Relaxed structures: CaZnGe

One point defect at a time was put into CaZnGe: Ca vacancy (site 1 of 2); Zn vacancy (site 1 of 2). The perfect cell has 36 atoms. Its lattice was held, and the atoms relaxed.

CaZnGe (P-6m2), relaxed in r2SCAN (VASP):
{"group": "P-6m2", "cell": {"a": 4.234, "c": 12.692}, "sites": [["Ca", "1a", 0, 0, 0], ["Ca", "2g", 0, 0, 0.3351], ["Ge", "1f", "2/3", "1/3", 0.5], ["Ge", "2h", "1/3", "2/3", 0.1718], ["Zn", "1d", "1/3", "2/3", 0.5], ["Zn", "2i", "2/3", "1/3", 0.1676]]}

A neutral Ca vacancy (site 1 of 2) in CaZnGe (P-6m2), 36-atom cell, relaxed in r2SCAN (VASP):
{"group": "P-6m2", "cell": {"a": 8.468, "c": 12.692}, "sites": [["Ca", "2g", 0, 0, 0.3329], ["Ca", "3j", 0.0064, 0.5032, 0], ["Ca", "6n", 0.5008, 0.0016, 0.335], ["Ge", "1d", "1/3", "2/3", 0.5], ["Ge", "2i", "2/3", "1/3", 0.1663], ["Ge", "3k", 0.3333, 0.1666, 0.5], ["Ge", "6n", 0.168, 0.336, 0.1758], ["Zn", "1f", "2/3", "1/3", 0.5], ["Zn", "2h", "1/3", "2/3", 0.1754], ["Zn", "3k", 0.167, 0.3339, 0.5], ["Zn", "6n", 0.3274, 0.1637, 0.1627]]}

A neutral Ca vacancy (site 1 of 2) in CaZnGe (P-6m2), 36-atom cell, relaxed in PBEsol (VASP):
{"group": "P-6m2", "cell": {"a": 8.43, "c": 12.445}, "sites": [["Ca", "2g", 0, 0, 0.3325], ["Ca", "3j", 0.0075, 0.5038, 0], ["Ca", "6n", 0.5019, 0.0037, 0.3348], ["Ge", "1d", "1/3", "2/3", 0.5], ["Ge", "2i", "2/3", "1/3", 0.1649], ["Ge", "3k", 0.3332, 0.1666, 0.5], ["Ge", "6n", 0.1676, 0.3353, 0.1761], ["Zn", "1f", "2/3", "1/3", 0.5], ["Zn", "2h", "1/3", "2/3", 0.1768], ["Zn", "3k", 0.1668, 0.3335, 0.5], ["Zn", "6n", 0.3277, 0.1638, 0.1614]]}

A neutral Zn vacancy (site 1 of 2) in CaZnGe (P-6m2), 36-atom cell, relaxed in r2SCAN (VASP):
{"group": "P-6m2", "cell": {"a": 8.468, "c": 12.692}, "sites": [["Ca", "1c", "1/3", "2/3", 0], ["Ca", "2h", "1/3", "2/3", 0.3376], ["Ca", "3j", 0.3353, 0.1676, 0], ["Ca", "6n", 0.3235, 0.1618, 0.3407], ["Ge", "1f", "2/3", "1/3", 0.5], ["Ge", "2g", 0, 0, 0.17], ["Ge", "3k", 0.1637, 0.3275, 0.5], ["Ge", "6n", 0.5003, 0.0007, 0.1713], ["Zn", "2i", "2/3", "1/3", 0.1741], ["Zn", "3k", 0.0037, 0.5019, 0.5], ["Zn", "6n", 0.1668, 0.3336, 0.171]]}

A neutral Zn vacancy (site 1 of 2) in CaZnGe (P-6m2), 36-atom cell, relaxed in PBEsol (VASP):
{"group": "P-6m2", "cell": {"a": 8.43, "c": 12.445}, "sites": [["Ca", "1c", "1/3", "2/3", 0], ["Ca", "2h", "1/3", "2/3", 0.3382], ["Ca", "3j", 0.3352, 0.1676, 0], ["Ca", "6n", 0.3241, 0.1621, 0.3405], ["Ge", "1f", "2/3", "1/3", 0.5], ["Ge", "2g", 0, 0, 0.1696], ["Ge", "3k", 0.1619, 0.3239, 0.5], ["Ge", "6n", 0.5004, 0.0007, 0.172], ["Zn", "2i", "2/3", "1/3", 0.1753], ["Zn", "3k", 0.0041, 0.5021, 0.5], ["Zn", "6n", 0.1667, 0.3334, 0.1713]]}
